Relaxed structures: Ta4C2SbAs

In Ta4C2SbAs, one As atom in 4 was replaced by Al, Si or Ge. All runs used one cell of 32 atoms, in which the atoms and the lattice relaxed.

Ta4C2SbAs (P-6m2), relaxed in PBEsol:
{"group": "P-6m2", "cell": {"a": 3.311, "c": 12.379}, "sites": [["As", "1d", "1/3", "2/3", 0.5], ["C", "2i", "2/3", "1/3", 0.2606], ["Sb", "1a", 0, 0, 0], ["Ta", "2g", 0, 0, 0.3522], ["Ta", "2h", "1/3", "2/3", 0.1743]]}

Ta4C2SbAs (P-6m2), relaxed in r2SCAN+D3(BJ)-ATM+SOC:
{"group": "P-6m2", "cell": {"a": 3.337, "c": 12.32}, "sites": [["As", "1d", "1/3", "2/3", 0.5], ["C", "2i", "2/3", "1/3", 0.2606], ["Sb", "1a", 0, 0, 0], ["Ta", "2g", 0, 0, 0.3518], ["Ta", "2h", "1/3", "2/3", 0.1746]]}

Ta4C2SbAs (P-6m2), relaxed in HSE06:
{"group": "P-6m2", "cell": {"a": 3.332, "c": 12.336}, "sites": [["As", "1f", "2/3", "1/3", 0.5], ["C", "2h", "1/3", "2/3", 0.2603], ["Sb", "1a", 0, 0, 0], ["Ta", "2g", 0, 0, 0.3517], ["Ta", "2i", "2/3", "1/3", 0.1743]]}

Al substituting for As in Ta4C2SbAs (P-6m2), 1 in 4, relaxed in r2SCAN:
{"group": "P-6m2", "cell": {"a": 6.667, "c": 12.456}, "sites": [["Al", "1b", 0, 0, 0.5], ["As", "3k", 0.0003, 0.5001, 0.5], ["C", "2i", "2/3", "1/3", 0.2577], ["C", "6n", 0.1658, 0.3316, 0.2592], ["Sb", "1c", "1/3", "2/3", 0], ["Sb", "3j", 0.3334, 0.1667, 0], ["Ta", "2g", 0, 0, 0.1728], ["Ta", "2h", "1/3", "2/3", 0.3499], ["Ta", "6n", 0.0026, 0.5013, 0.172], ["Ta", "6n", 0.3363, 0.1682, 0.3491]]}

Al substituting for As in Ta4C2SbAs (P-6m2), 1 in 4, relaxed in PBEsol:
{"group": "P-6m2", "cell": {"a": 6.567, "c": 12.592}, "sites": [["Al", "1b", 0, 0, 0.5], ["As", "3k", 0.5001, 0.0002, 0.5], ["C", "2i", "2/3", "1/3", 0.2578], ["C", "6n", 0.1659, 0.3319, 0.2594], ["Sb", "1c", "1/3", "2/3", 0], ["Sb", "3j", 0.3327, 0.1664, 0], ["Ta", "2g", 0, 0, 0.1726], ["Ta", "2h", "1/3", "2/3", 0.3506], ["Ta", "6n", 0.0025, 0.5012, 0.1717], ["Ta", "6n", 0.3379, 0.169, 0.3489]]}

Al substituting for As in Ta4C2SbAs (P-6m2), 1 in 4, relaxed in r2SCAN+D3(BJ)-ATM+SOC:
{"group": "P-6m2", "cell": {"a": 6.638, "c": 12.454}, "sites": [["Al", "1b", 0, 0, 0.5], ["As", "3k", 0.0004, 0.5002, 0.5], ["C", "2i", "2/3", "1/3", 0.2577], ["C", "6n", 0.1658, 0.3315, 0.2593], ["Sb", "1c", "1/3", "2/3", 0], ["Sb", "3j", 0.3334, 0.1667, 0], ["Ta", "2g", 0, 0, 0.1726], ["Ta", "2h", "1/3", "2/3", 0.3501], ["Ta", "6n", 0.0026, 0.5013, 0.172], ["Ta", "6n", 0.3363, 0.1682, 0.3493]]}

Al substituting for As in Ta4C2SbAs (P-6m2), 1 in 4, relaxed in HSE06:
{"group": "P-6m2", "cell": {"a": 6.64, "c": 12.437}, "sites": [["Al", "1b", 0, 0, 0.5], ["As", "3k", 0.0003, 0.5002, 0.5], ["C", "2i", "2/3", "1/3", 0.2572], ["C", "6n", 0.1658, 0.3317, 0.2589], ["Sb", "1c", "1/3", "2/3", 0], ["Sb", "3j", 0.3333, 0.1666, 0], ["Ta", "2g", 0, 0, 0.1724], ["Ta", "2h", "1/3", "2/3", 0.3495], ["Ta", "6n", 0.0025, 0.5013, 0.1714], ["Ta", "6n", 0.3369, 0.1684, 0.3487]]}

Si substituting for As in Ta4C2SbAs (P-6m2), 1 in 4, relaxed in r2SCAN:
{"group": "P-6m2", "cell": {"a": 6.683, "c": 12.34}, "sites": [["As", "3k", 0.0012, 0.5006, 0.5], ["C", "2i", "2/3", "1/3", 0.261], ["C", "6n", 0.1662, 0.3324, 0.2604], ["Sb", "1c", "1/3", "2/3", 0], ["Sb", "3j", 0.3339, 0.167, 0], ["Si", "1b", 0, 0, 0.5], ["Ta", "2g", 0, 0, 0.1737], ["Ta", "2h", "1/3", "2/3", 0.3513], ["Ta", "6n", 0.0004, 0.5002, 0.1742], ["Ta", "6n", 0.3291, 0.1646, 0.3534]]}

Si substituting for As in Ta4C2SbAs (P-6m2), 1 in 4, relaxed in PBEsol:
{"group": "P-6m2", "cell": {"a": 6.606, "c": 12.388}, "sites": [["As", "3k", 0.0012, 0.5006, 0.5], ["C", "2i", "2/3", "1/3", 0.2612], ["C", "6n", 0.1662, 0.3324, 0.2606], ["Sb", "1c", "1/3", "2/3", 0], ["Sb", "3j", 0.3337, 0.1668, 0], ["Si", "1b", 0, 0, 0.5], ["Ta", "2g", 0, 0, 0.1733], ["Ta", "2h", "1/3", "2/3", 0.3518], ["Ta", "6n", 0.0001, 0.5001, 0.1737], ["Ta", "6n", 0.3303, 0.1652, 0.3537]]}

Si substituting for As in Ta4C2SbAs (P-6m2), 1 in 4, relaxed in r2SCAN+D3(BJ)-ATM+SOC:
{"group": "P-6m2", "cell": {"a": 6.658, "c": 12.326}, "sites": [["As", "3k", 0.0013, 0.5006, 0.5], ["C", "2i", "2/3", "1/3", 0.2611], ["C", "6n", 0.1662, 0.3324, 0.2604], ["Sb", "1c", "1/3", "2/3", 0], ["Sb", "3j", 0.3339, 0.1669, 0], ["Si", "1b", 0, 0, 0.5], ["Ta", "2g", 0, 0, 0.1736], ["Ta", "2h", "1/3", "2/3", 0.3513], ["Ta", "6n", 0.0003, 0.5001, 0.1742], ["Ta", "6n", 0.3293, 0.1646, 0.3535]]}

Si substituting for As in Ta4C2SbAs (P-6m2), 1 in 4, relaxed in HSE06:
{"group": "P-6m2", "cell": {"a": 6.655, "c": 12.326}, "sites": [["As", "3k", 0.0013, 0.5006, 0.5], ["C", "2i", "2/3", "1/3", 0.2606], ["C", "6n", 0.1662, 0.3325, 0.2602], ["Sb", "1c", "1/3", "2/3", 0], ["Sb", "3j", 0.3337, 0.1669, 0], ["Si", "1b", 0, 0, 0.5], ["Ta", "2g", 0, 0, 0.1735], ["Ta", "2h", "1/3", "2/3", 0.3509], ["Ta", "6n", 0.0005, 0.5003, 0.1738], ["Ta", "6n", 0.3299, 0.1649, 0.3529]]}

Ge substituting for As in Ta4C2SbAs (P-6m2), 1 in 4, relaxed in r2SCAN:
{"group": "P-6m2", "cell": {"a": 6.692, "c": 12.346}, "sites": [["As", "3k", 0.0003, 0.5002, 0.5], ["C", "2i", "2/3", "1/3", 0.2596], ["C", "6n", 0.1663, 0.3327, 0.2604], ["Ge", "1b", 0, 0, 0.5], ["Sb", "1c", "1/3", "2/3", 0], ["Sb", "3j", 0.3335, 0.1667, 0], ["Ta", "2g", 0, 0, 0.1739], ["Ta", "2h", "1/3", "2/3", 0.3511], ["Ta", "6n", 0.001, 0.5005, 0.1738], ["Ta", "6n", 0.3322, 0.1661, 0.3518]]}

Ge substituting for As in Ta4C2SbAs (P-6m2), 1 in 4, relaxed in PBEsol:
{"group": "P-6m2", "cell": {"a": 6.614, "c": 12.395}, "sites": [["As", "3k", 0.0002, 0.5001, 0.5], ["C", "2i", "2/3", "1/3", 0.2599], ["C", "6n", 0.1664, 0.3327, 0.2605], ["Ge", "1b", 0, 0, 0.5], ["Sb", "1c", "1/3", "2/3", 0], ["Sb", "3j", 0.3332, 0.1666, 0], ["Ta", "2g", 0, 0, 0.1734], ["Ta", "2h", "1/3", "2/3", 0.3518], ["Ta", "6n", 0.0007, 0.5004, 0.1732], ["Ta", "6n", 0.333, 0.1665, 0.3523]]}

Ge substituting for As in Ta4C2SbAs (P-6m2), 1 in 4, relaxed in r2SCAN+D3(BJ)-ATM+SOC:
{"group": "P-6m2", "cell": {"a": 6.667, "c": 12.334}, "sites": [["As", "3k", 0.0004, 0.5002, 0.5], ["C", "2i", "2/3", "1/3", 0.2597], ["C", "6n", 0.1663, 0.3326, 0.2604], ["Ge", "1b", 0, 0, 0.5], ["Sb", "1c", "1/3", "2/3", 0], ["Sb", "3j", 0.3334, 0.1667, 0], ["Ta", "2g", 0, 0, 0.1738], ["Ta", "2h", "1/3", "2/3", 0.3513], ["Ta", "6n", 0.0009, 0.5005, 0.1737], ["Ta", "6n", 0.3324, 0.1662, 0.352]]}

Ge substituting for As in Ta4C2SbAs (P-6m2), 1 in 4, relaxed in HSE06:
{"group": "P-6m2", "cell": {"a": 6.663, "c": 12.335}, "sites": [["As", "3k", 0.0003, 0.5002, 0.5], ["C", "2i", "2/3", "1/3", 0.2593], ["C", "6n", 0.1664, 0.3327, 0.2601], ["Ge", "1b", 0, 0, 0.5], ["Sb", "1c", "1/3", "2/3", 0], ["Sb", "3j", 0.3333, 0.1667, 0], ["Ta", "2g", 0, 0, 0.1736], ["Ta", "2h", "1/3", "2/3", 0.3508], ["Ta", "6n", 0.0011, 0.5005, 0.1733], ["Ta", "6n", 0.3326, 0.1663, 0.3514]]}
